Relaxed structures: SiC

Shear strain was applied to SiC between [0001] and [11-20]. The strain is the decrease of the right angle between them, in hundredths of a radian. Only the atoms relaxed in the strained cells.

SiC (R3m), +0.75% shear strain between [0001] and [11-20], relaxed in PBEsol (VASP):
10
Lattice="-0.0116 -3.0802 0 -0.0058 -1.5401 -2.6675 12.5924 -1.4928 -0.8892" pbc="T T T"
Si 3.133 -4.609 -2.667
C 5.022 -4.6 -2.667
Si 0.618 -3.079 -1.778
C 2.513 -3.069 -1.778
Si 8.176 -3.051 -1.778
C 10.071 -3.041 -1.779
C 12.579 -4.572 -0.889
Si 5.661 -1.52 -0.889
C 7.55 -1.511 -0.889
Si 10.701 -1.501 -0.889

SiC (R3m), +1.5% shear strain between [0001] and [11-20], relaxed in PBEsol (VASP):
10
Lattice="-0.0231 -3.0802 0 -0.0116 -1.5401 -2.6675 12.5867 -1.4456 -0.8892" pbc="T T T"
Si 3.115 -4.598 -2.667
C 5.005 -4.58 -2.667
Si 0.607 -3.078 -1.778
C 2.502 -3.058 -1.778
Si 8.164 -3.022 -1.779
C 10.059 -3.002 -1.779
C 12.562 -4.524 -0.889
Si 5.655 -1.499 -0.889
C 7.545 -1.482 -0.89
Si 10.696 -1.462 -0.89

SiC (R3m), +2.25% shear strain between [0001] and [11-20], relaxed in PBEsol (VASP):
10
Lattice="-0.0347 -3.0802 0 -0.0173 -1.5401 -2.6675 12.5809 -1.3983 -0.8892" pbc="T T T"
C 12.527 -6.016 -3.556
Si 3.098 -4.587 -2.666
C 4.988 -4.56 -2.667
Si 0.595 -3.076 -1.777
C 2.49 -3.047 -1.777
Si 8.153 -2.992 -1.78
C 10.048 -2.963 -1.78
Si 5.649 -1.479 -0.889
C 7.539 -1.454 -0.89
Si 10.69 -1.423 -0.89
